Relaxed structures: TaPbS2

One point defect at a time was put into TaPbS2: S vacancy; Pb vacancy; Ta-on-Pb antisite. The perfect cell has 32 atoms. Its lattice was held, and the atoms relaxed.

A neutral S vacancy in TaPbS2 (P63/mmc), 32-atom cell, relaxed in PBEsol (VASP):
31
Lattice="6.6465 0 0 -3.3232 5.756 0 0 0 17.7728" pbc="T T T"
Pb 6.641 0.003 1.491
S 3.315 0.015 2.836
S 1.661 2.88 2.836
S 4.969 2.879 2.836
Ta -0.008 1.866 4.36
Ta 3.315 1.925 4.374
Ta -1.722 4.832 4.36
Ta 1.704 4.832 4.36
S 6.638 0.006 5.911
S -1.632 2.906 5.888
S 1.615 2.906 5.889
S -0.009 5.718 5.888
Pb -1.659 2.878 8.846
Pb 1.659 2.877 8.846
Pb 0 5.751 8.846
Pb 3.324 5.754 8.803
S -3.314 5.746 11.729
S 1.676 2.865 11.759
S 4.989 2.866 11.759
S 0.009 5.752 11.759
Ta 1.641 0.932 13.295
Ta 5.024 0.933 13.295
Ta 0.01 3.828 13.292
Ta 3.333 3.862 13.295
S 1.677 2.865 14.824
S 4.988 2.865 14.824
S 0.01 5.753 14.824
S -3.314 5.746 14.88
Pb 3.325 0.002 17.727
Pb 1.658 2.876 17.727
Pb 4.982 2.882 17.727

A neutral Pb vacancy in TaPbS2 (P63/mmc), 32-atom cell, relaxed in PBEsol (VASP):
{"group": "C2", "cell": {"a": 11.512, "b": 6.646, "c": 17.773, "beta": 90.0}, "sites": [["Pb", "2a", 0, 0.4974, 0], ["Pb", "2a", 0, 0.9972, 0], ["Pb", "2b", 0, 0.4409, 0.5], ["Pb", "4c", 0.1918, 0.812, 0.5001], ["Pb", "4c", 0.2498, 0.2469, 0.9999], ["S", "4c", 0.0018, 0.4964, 0.1665], ["S", "4c", 0.002, 0.9962, 0.3421], ["S", "4c", 0.0021, 0.4963, 0.339], ["S", "4c", 0.0025, 0.9968, 0.1653], ["S", "4c", 0.2471, 0.747, 0.6596], ["S", "4c", 0.2476, 0.2477, 0.8335], ["S", "4c", 0.2478, 0.2466, 0.6595], ["S", "4c", 0.2479, 0.7455, 0.8336], ["Ta", "4c", 0.0803, 0.2431, 0.7467], ["Ta", "4c", 0.0805, 0.7506, 0.7471], ["Ta", "4c", 0.167, 0.9962, 0.2535], ["Ta", "4c", 0.1694, 0.4965, 0.2528]]}

A neutral Ta-on-Pb antisite in TaPbS2 (P63/mmc), 32-atom cell, relaxed in PBEsol (VASP):
{"group": "P-3m1", "cell": {"a": 6.646, "c": 17.773}, "sites": [["Pb", "1b", 0, 0, 0.5], ["Pb", "3e", 0, 0.5, 0], ["Pb", "3f", 0, 0.5, 0.5], ["S", "2c", 0, 0, 0.1442], ["S", "2c", 0, 0, 0.3301], ["S", "6i", 0.0001, 0.5, 0.1591], ["S", "6i", 0.0037, 0.5019, 0.3316], ["Ta", "1a", 0, 0, 0], ["Ta", "2d", "1/3", "2/3", 0.7546], ["Ta", "6i", 0.1648, 0.3295, 0.2433]]}
